Relaxed structures: GeSiCSn

Hydrostatic pressure was applied to GeSiCSn. The atoms and the lattice relaxed at each pressure.

GeSiCSn (Pmm2), unstable to distortion according to a learned potential, relaxed in r2SCAN (VASP):
{"group": "Pmm2", "cell": {"a": 3.255, "b": 3.955, "c": 5.579}, "sites": [["C", "1d", 0.5, 0.5, 0.475], ["Ge", "1a", 0, 0, 0.0552], ["Si", "1b", 0, 0.5, 0.2969], ["Sn", "1c", 0.5, 0, 0.673]]}

GeSiCSn (Pmm2), unstable to distortion according to a learned potential, relaxed in rev-vdW-DF2 (CP2K):
{"group": "Pmm2", "cell": {"a": 3.282, "b": 4.012, "c": 5.706}, "sites": [["C", "1d", 0.5, 0.5, 0.4703], ["Ge", "1a", 0, 0, 0.0586], ["Si", "1b", 0, 0.5, 0.2976], ["Sn", "1c", 0.5, 0, 0.6735]]}

GeSiCSn (Pmm2), at 4 GPa, relaxed in r2SCAN (VASP):
{"group": "Pmm2", "cell": {"a": 3.214, "b": 3.915, "c": 5.498}, "sites": [["C", "1d", 0.5, 0.5, 0.4766], ["Ge", "1a", 0, 0, 0.0552], ["Si", "1b", 0, 0.5, 0.2959], ["Sn", "1c", 0.5, 0, 0.6723]]}

GeSiCSn (Pmm2), at 4 GPa, relaxed in PBEsol (VASP):
{"group": "Pmm2", "cell": {"a": 3.196, "b": 3.924, "c": 5.466}, "sites": [["C", "1d", 0.5, 0.5, 0.4786], ["Ge", "1a", 0, 0, 0.0561], ["Si", "1b", 0, 0.5, 0.2959], ["Sn", "1c", 0.5, 0, 0.6694]]}

GeSiCSn (Pmm2), at 4 GPa, relaxed in rev-vdW-DF2 (CP2K):
{"group": "Pmm2", "cell": {"a": 3.239, "b": 3.963, "c": 5.589}, "sites": [["C", "1d", 0.5, 0.5, 0.473], ["Ge", "1a", 0, 0, 0.0578], ["Si", "1b", 0, 0.5, 0.2962], ["Sn", "1c", 0.5, 0, 0.673]]}

GeSiCSn (Pmm2), at 8 GPa, relaxed in r2SCAN (VASP):
{"group": "Pmm2", "cell": {"a": 3.178, "b": 3.883, "c": 5.429}, "sites": [["C", "1d", 0.5, 0.5, 0.478], ["Ge", "1a", 0, 0, 0.0554], ["Si", "1b", 0, 0.5, 0.2951], ["Sn", "1c", 0.5, 0, 0.6715]]}

GeSiCSn (Pmm2), at 8 GPa, relaxed in PBEsol (VASP):
{"group": "Pmm2", "cell": {"a": 3.158, "b": 3.895, "c": 5.392}, "sites": [["C", "1d", 0.5, 0.5, 0.4804], ["Ge", "1a", 0, 0, 0.0564], ["Si", "1b", 0, 0.5, 0.2948], ["Sn", "1c", 0.5, 0, 0.6685]]}

GeSiCSn (Pmm2), at 8 GPa, relaxed in rev-vdW-DF2 (CP2K):
{"group": "Pmm2", "cell": {"a": 3.2, "b": 3.925, "c": 5.5}, "sites": [["C", "1d", 0.5, 0.5, 0.475], ["Ge", "1a", 0, 0, 0.0575], ["Si", "1b", 0, 0.5, 0.2951], ["Sn", "1c", 0.5, 0, 0.6723]]}

GeSiCSn (Pmm2), at 12 GPa, relaxed in r2SCAN (VASP):
{"group": "Pmm2", "cell": {"a": 3.144, "b": 3.858, "c": 5.368}, "sites": [["C", "1d", 0.5, 0.5, 0.4794], ["Ge", "1a", 0, 0, 0.0557], ["Si", "1b", 0, 0.5, 0.2943], ["Sn", "1c", 0.5, 0, 0.6706]]}

GeSiCSn (Pmm2), at 12 GPa, relaxed in PBEsol (VASP):
{"group": "Pmm2", "cell": {"a": 3.125, "b": 3.874, "c": 5.324}, "sites": [["C", "1d", 0.5, 0.5, 0.4821], ["Ge", "1a", 0, 0, 0.0568], ["Si", "1b", 0, 0.5, 0.2937], ["Sn", "1c", 0.5, 0, 0.6674]]}

GeSiCSn (Pmm2), at 12 GPa, relaxed in rev-vdW-DF2 (CP2K):
{"group": "Pmm2", "cell": {"a": 3.165, "b": 3.895, "c": 5.424}, "sites": [["C", "1d", 0.5, 0.5, 0.4768], ["Ge", "1a", 0, 0, 0.0575], ["Si", "1b", 0, 0.5, 0.2941], ["Sn", "1c", 0.5, 0, 0.6716]]}

GeSiCSn (Pmm2), at 16 GPa, relaxed in r2SCAN (VASP):
{"group": "Pmm2", "cell": {"a": 3.114, "b": 3.838, "c": 5.31}, "sites": [["C", "1d", 0.5, 0.5, 0.4807], ["Ge", "1a", 0, 0, 0.0561], ["Si", "1b", 0, 0.5, 0.2935], ["Sn", "1c", 0.5, 0, 0.6697]]}

GeSiCSn (Pmm2), at 16 GPa, relaxed in PBEsol (VASP):
{"group": "Pmm2", "cell": {"a": 3.094, "b": 3.859, "c": 5.259}, "sites": [["C", "1d", 0.5, 0.5, 0.4838], ["Ge", "1a", 0, 0, 0.0574], ["Si", "1b", 0, 0.5, 0.2927], ["Sn", "1c", 0.5, 0, 0.6661]]}

GeSiCSn (Pmm2), at 16 GPa, relaxed in rev-vdW-DF2 (CP2K):
{"group": "Pmm2", "cell": {"a": 3.134, "b": 3.871, "c": 5.359}, "sites": [["C", "1d", 0.5, 0.5, 0.4783], ["Ge", "1a", 0, 0, 0.0577], ["Si", "1b", 0, 0.5, 0.2931], ["Sn", "1c", 0.5, 0, 0.6709]]}
